Monoclinic V2Sn2SSe7 from first principles

The starting structure is that of SnSe2 (P-3m1), with 1/8 of the Se replaced by S and 1/2 of the Sn replaced by V in one ordered arrangement.

Structure relaxed by r2SCAN+D3(BJ) in our DFT code. Also run on that structure: MS-PBEl (VASP) and LDA (VASP). Relaxed separately: rVV10 (our DFT code).

Computing times, on virtual CPUs of a shared AMD EPYC server
Method | k-points | One run
r2SCAN+D3(BJ) (our DFT code) | 9×5×9 | 2.5 min on 12 CPUs
r2SCAN+D3(BJ) (VASP) | 9×5×9 | not given
rVV10 (our DFT code) | 9×5×9 | 75 s on 12 CPUs
LDA (VASP) | 9×5×9 | not given
r2SCAN (our DFT code) | 9×5×9 | 3.4 min on 4 CPUs
MS-PBEl (VASP) | 9×5×9 | not given
HSE06+D3(BJ) (our DFT code) | 9×5×9 | 7.6 min on 16 CPUs
HSE06+D3(BJ) (VASP) | 5×3×5 | not given
PBEsol+DMFT (w2dynamics) | 10×6×10 | not given
One run is the wall time to compute the 12-atom cell from scratch, at fixed geometry with those k-points, plus any analysis of its bands, orbitals and charges, which differs between methods. DMFT's k-points and times are for primitive cells, which can have fewer atoms, and one run covers its bands and all the iterations of its loop.

r2SCAN+D3(BJ) tends to overstate a metal's moments. The formation energy's elemental references include the S8 molecule. MS-PBEl is a meta-GGA “made simple”, meant for molecules on metals. The density of states is a broadened average over interpolated bands, and can be 20% or more from the value at the Fermi level itself. Bulk V2Sn2SSe7 was computed with parallel spins. At its relaxed geometry under rVV10, the lower of two antiparallel starts ends within 15 meV per magnetic atom, so the true order is left open. That test may not hold for r2SCAN+D3(BJ), which finds much larger moments.

The crystal is monoclinic, Cm (No. 8), with a = 24.631 Å, b = 3.585 Å, c = 6.532 Å, β = 105.1°. Its sites are S 2a (0.1911, 0, 0.510); V 2a (0.9972, 0, 0.997), 2a (0.2430, 0, 0.256); Se 2a (0.8110, 0, 0.457), 2a (0.4373, 0, 0.778), 2a (0.3121, 0, 0.007), 2a (0.9372, 0, 0.250), 2a (0.0660, 0, 0.759), 2a (0.6861, 0, 0.028), 2a (0.5629, 0, 0.211); Sn 2a (0.5040, 0, 0.501), 2a (0.7520, 0, 0.746).

Formation energy (eV/atom): r2SCAN+D3(BJ) gives −0.584, rVV10 gives −0.441
Density of states within 0.4 eV of E_F (states/eV per atom): r2SCAN+D3(BJ) gives 0.47, rVV10 gives 0.62, MS-PBEl gives 0.39, LDA gives 0.66